Relaxed structures: SiSn

Biaxial strain was applied to SiSn in the (0001) plane. Positive strain is tensile. The atoms and the rest of the lattice relaxed, so that the only stress is the imposed one.

SiSn (P63mc), relaxed in AM05 (ABINIT):
{"group": "P6_3mc", "cell": {"a": 4.231, "c": 6.966}, "sites": [["Si", "2b", "1/3", "2/3", 0.4372], ["Sn", "2b", "1/3", "2/3", 0.0628]]}

SiSn (P63mc), +0.75% biaxial strain in the (0001) plane, relaxed in r2SCAN (VASP):
{"group": "P6_3mc", "cell": {"a": 4.27, "c": 6.972}, "sites": [["Si", "2b", "1/3", "2/3", 0.4377], ["Sn", "2b", "1/3", "2/3", 0.0623]]}

SiSn (P63mc), +0.75% biaxial strain in the (0001) plane, relaxed in PBEsol (VASP):
{"group": "P6_3mc", "cell": {"a": 4.257, "c": 6.937}, "sites": [["Si", "2b", "1/3", "2/3", 0.438], ["Sn", "2b", "1/3", "2/3", 0.062]]}

SiSn (P63mc), +0.75% biaxial strain in the (0001) plane, relaxed in AM05 (ABINIT):
{"group": "P6_3mc", "cell": {"a": 4.262, "c": 6.947}, "sites": [["Si", "2b", "1/3", "2/3", 0.438], ["Sn", "2b", "1/3", "2/3", 0.062]]}

SiSn (P63mc), +0.75% biaxial strain in the (0001) plane, relaxed in LDA (CP2K):
{"group": "P6_3mc", "cell": {"a": 4.2, "c": 6.856}, "sites": [["Si", "2b", "1/3", "2/3", 0.4378], ["Sn", "2b", "1/3", "2/3", 0.0622]]}

SiSn (P63mc), +1.5% biaxial strain in the (0001) plane, relaxed in r2SCAN (VASP):
{"group": "P6_3mc", "cell": {"a": 4.302, "c": 6.956}, "sites": [["Si", "2b", "1/3", "2/3", 0.4384], ["Sn", "2b", "1/3", "2/3", 0.0616]]}

SiSn (P63mc), +1.5% biaxial strain in the (0001) plane, relaxed in PBEsol (VASP):
{"group": "P6_3mc", "cell": {"a": 4.289, "c": 6.916}, "sites": [["Si", "2b", "1/3", "2/3", 0.4387], ["Sn", "2b", "1/3", "2/3", 0.0613]]}

SiSn (P63mc), +1.5% biaxial strain in the (0001) plane, relaxed in AM05 (ABINIT):
{"group": "P6_3mc", "cell": {"a": 4.294, "c": 6.925}, "sites": [["Si", "2b", "1/3", "2/3", 0.4387], ["Sn", "2b", "1/3", "2/3", 0.0613]]}

SiSn (P63mc), +1.5% biaxial strain in the (0001) plane, relaxed in LDA (CP2K):
{"group": "P6_3mc", "cell": {"a": 4.231, "c": 6.839}, "sites": [["Si", "2b", "1/3", "2/3", 0.4384], ["Sn", "2b", "1/3", "2/3", 0.0616]]}

SiSn (P63mc), +2.25% biaxial strain in the (0001) plane, relaxed in r2SCAN (VASP):
{"group": "P6_3mc", "cell": {"a": 4.333, "c": 6.941}, "sites": [["Si", "2b", "1/3", "2/3", 0.439], ["Sn", "2b", "1/3", "2/3", 0.061]]}

SiSn (P63mc), +2.25% biaxial strain in the (0001) plane, relaxed in PBEsol (VASP):
{"group": "P6_3mc", "cell": {"a": 4.321, "c": 6.885}, "sites": [["Si", "2b", "1/3", "2/3", 0.4398], ["Sn", "2b", "1/3", "2/3", 0.0602]]}

SiSn (P63mc), +2.25% biaxial strain in the (0001) plane, relaxed in AM05 (ABINIT):
{"group": "P6_3mc", "cell": {"a": 4.326, "c": 6.9}, "sites": [["Si", "2b", "1/3", "2/3", 0.4397], ["Sn", "2b", "1/3", "2/3", 0.0603]]}

SiSn (P63mc), +2.25% biaxial strain in the (0001) plane, relaxed in LDA (CP2K):
{"group": "P6_3mc", "cell": {"a": 4.262, "c": 6.818}, "sites": [["Si", "2b", "1/3", "2/3", 0.4391], ["Sn", "2b", "1/3", "2/3", 0.0609]]}

SiSn (P63mc), +2.25% biaxial strain in the (0001) plane, other dimensions held, relaxed in r2SCAN (VASP):
{"group": "P6_3mc", "cell": {"a": 4.333, "c": 6.989}, "sites": [["Si", "2b", "1/3", "2/3", 0.4385], ["Sn", "2b", "1/3", "2/3", 0.0615]]}

SiSn (P63mc), +2.25% biaxial strain in the (0001) plane, other dimensions held, relaxed in PBEsol (VASP):
{"group": "P6_3mc", "cell": {"a": 4.321, "c": 6.96}, "sites": [["Si", "2b", "1/3", "2/3", 0.4388], ["Sn", "2b", "1/3", "2/3", 0.0612]]}

SiSn (P63mc), +2.25% biaxial strain in the (0001) plane, other dimensions held, relaxed in AM05 (ABINIT):
{"group": "P6_3mc", "cell": {"a": 4.326, "c": 6.966}, "sites": [["Si", "2b", "1/3", "2/3", 0.4388], ["Sn", "2b", "1/3", "2/3", 0.0612]]}

SiSn (P63mc), +2.25% biaxial strain in the (0001) plane, other dimensions held, relaxed in LDA (CP2K):
{"group": "P6_3mc", "cell": {"a": 4.262, "c": 6.873}, "sites": [["Si", "2b", "1/3", "2/3", 0.4386], ["Sn", "2b", "1/3", "2/3", 0.0614]]}
